Relaxed structures: InGaN2

In InGaN2, one Ga atom in 9 was replaced by Mg, Si or Pb. All runs used one cell of 36 atoms, in which the atoms and the lattice relaxed.

Mg substituting for Ga in InGaN2 (P3m1), 1 in 9, spin-polarized, relaxed in PBE (VASP):
{"group": "R3m", "cell": {"a": 10.205, "c": 16.726}, "sites": [["Ga", "3a", 0, 0, 0.2219], ["Ga", "3a", 0, 0, 0.8885], ["Ga", "18c", 0.0028, 0.3343, 0.5555], ["In", "9b", 0.1099, 0.5549, 0.3879], ["In", "9b", 0.1106, 0.5553, 0.7222], ["In", "9b", 0.1109, 0.2218, 0.3876], ["Mg", "3a", 0, 0, 0.5558], ["N", "3a", 0, 0, 0.1048], ["N", "3a", 0, 0, 0.4333], ["N", "3a", 0, 0, 0.7712], ["N", "9b", 0.0999, 0.55, 0.2588], ["N", "9b", 0.1098, 0.5549, 0.9228], ["N", "9b", 0.111, 0.2221, 0.9241], ["N", "18c", 0.0001, 0.3337, 0.1052]]}

Si substituting for Ga in InGaN2 (P3m1), 1 in 9, relaxed in PBE (VASP):
{"group": "R3m", "cell": {"a": 10.166, "c": 16.705}, "sites": [["Ga", "3a", 0, 0, 0.2213], ["Ga", "3a", 0, 0, 0.8879], ["Ga", "18c", 0.0017, 0.337, 0.8874], ["In", "9b", 0.1101, 0.2203, 0.7215], ["In", "9b", 0.1103, 0.2206, 0.3905], ["In", "9b", 0.1107, 0.2214, 0.0545], ["N", "3a", 0, 0, 0.1052], ["N", "3a", 0, 0, 0.4489], ["N", "3a", 0, 0, 0.7722], ["N", "9b", 0.1002, 0.2004, 0.5877], ["N", "9b", 0.1103, 0.2205, 0.2587], ["N", "9b", 0.1107, 0.5553, 0.59], ["N", "18c", 0.0003, 0.3334, 0.7711], ["Si", "3a", 0, 0, 0.5547]]}

Pb substituting for Ga in InGaN2 (P3m1), 1 in 9, relaxed in PBE (VASP):
{"group": "R3m", "cell": {"a": 10.307, "c": 16.8}, "sites": [["Ga", "3a", 0, 0, 0.221], ["Ga", "3a", 0, 0, 0.8884], ["Ga", "18c", 0.0014, 0.3386, 0.5547], ["In", "9b", 0.1062, 0.5531, 0.0523], ["In", "9b", 0.1078, 0.5539, 0.3925], ["In", "9b", 0.111, 0.5555, 0.7227], ["N", "3a", 0, 0, 0.1041], ["N", "3a", 0, 0, 0.4245], ["N", "3a", 0, 0, 0.7708], ["N", "9b", 0.0841, 0.5421, 0.262], ["N", "9b", 0.1098, 0.5549, 0.9218], ["N", "9b", 0.111, 0.2221, 0.9239], ["N", "18c", 0.0021, 0.3349, 0.1051], ["Pb", "3a", 0, 0, 0.5569]]}
